Computed properties of La2Pt (I4/mcm)

This crystal was modelled from La2Ni (I4/mcm) by replacing Ni by Pt.

How was it computed?
The geometry is from r2SCAN (our DFT code, 500 eV cutoff) under symmetry constraints. Values from the hybrid HSE06 (our DFT code) follow a separate relaxation.

Computing times, on virtual CPUs of a shared AMD EPYC server
Method | k-points | One run
r2SCAN (our DFT code) | 8×8×8 | 64 s on 1 CPU
MS0 (VASP) | 8×8×8 | not given
r2SCAN+rVV10 (our DFT code) | 8×8×8 | 42 s on 1 CPU
HSE06 (our DFT code) | 7×7×7 | 39 s on 8 CPUs
HSEsol (our DFT code) | 7×7×7 | 48 s on 8 CPUs
One run is the wall time to compute the 6-atom cell from scratch, at fixed geometry with those k-points, plus any analysis of its bands, orbitals and charges, which differs between methods.

The plasma energy is the unscreened one, from the bands' slopes on the Fermi surface, which was sampled on a fine grid of its own, and not on the k-mesh. It is not the plasmon's energy, which is shifted by transitions between bands. Among metals that have been measured, Drude fits to optical data mostly come within 10% of such values for simple and noble metals. They are up to about 40% lower for transition metals and their compounds, and lower still for strongly correlated ones. The mean over directions is a root mean square. Spin-orbit coupling can matter with Pt: in tests on metals with 5d elements, it lowered the plasma energy by 5% typically and 17% at most. The resistivity is only the part that phonons cause in a perfect, ordered crystal, by the Boltzmann equation with harmonic phonons and no thermal expansion. In tests, half of 74 compounds measured 1.1 to 2 times r2SCAN's value, or 1.2 to 2.1 times PBEsol's, in part from their defects. A quarter measured more, carbides often several times as much, and a few about a third less than was computed. Spin-orbit coupling is left out, and can matter with Pt: in tests with Ta, W, Re, Ir and Pt, leaving it out put the resistivity 4 to 36% low. With a mean free path under about 3 nm a real metal's resistivity begins to saturate. That is left out, and may be why PBEsol puts titanium's and vanadium's about 25% high. Vanadium's is 60% high in r2SCAN, which makes its coupling too strong. The mean over directions is the inverse of the mean conductivity, and is near a polycrystal's value. HSE06 tends to make a metal's bands too wide and its moments too large, so a GGA is often nearer to measurement.

Where are the atoms?
The crystal is tetragonal (I4/mcm). Its primitive cell in extended XYZ format, in Å:
6
Lattice="-3.5874 3.5874 3.4537 3.5874 -3.5874 3.4537 3.5874 3.5874 -3.4537" pbc="T T T"
Pt 0 0 1.727
Pt 0 0 5.181
La 1.354 4.942 0
La 2.233 -1.354 3.454
La 2.233 1.354 0
La 1.354 2.233 3.454

What does the calculation predict?
Property | r2SCAN | HSE06
Formation energy (eV/atom) | −0.814 | −0.823
Volume per atom (Å³) | 29.63 | 29.71
Resistivity from phonons at 300 K (mean over directions), in μΩ cm | 76.2 | n/a
Drude plasma energy (mean over directions), in eV | 3.73 | n/a

It has no band gap in r2SCAN. It has none in HSE06 or HSEsol either. LDA in the program VASP disagrees on the volume per atom, giving 27.06 Å³.

What is known of its stability?
At 0 K, r2SCAN finds no imaginary vibration in a supercell of 48 atoms.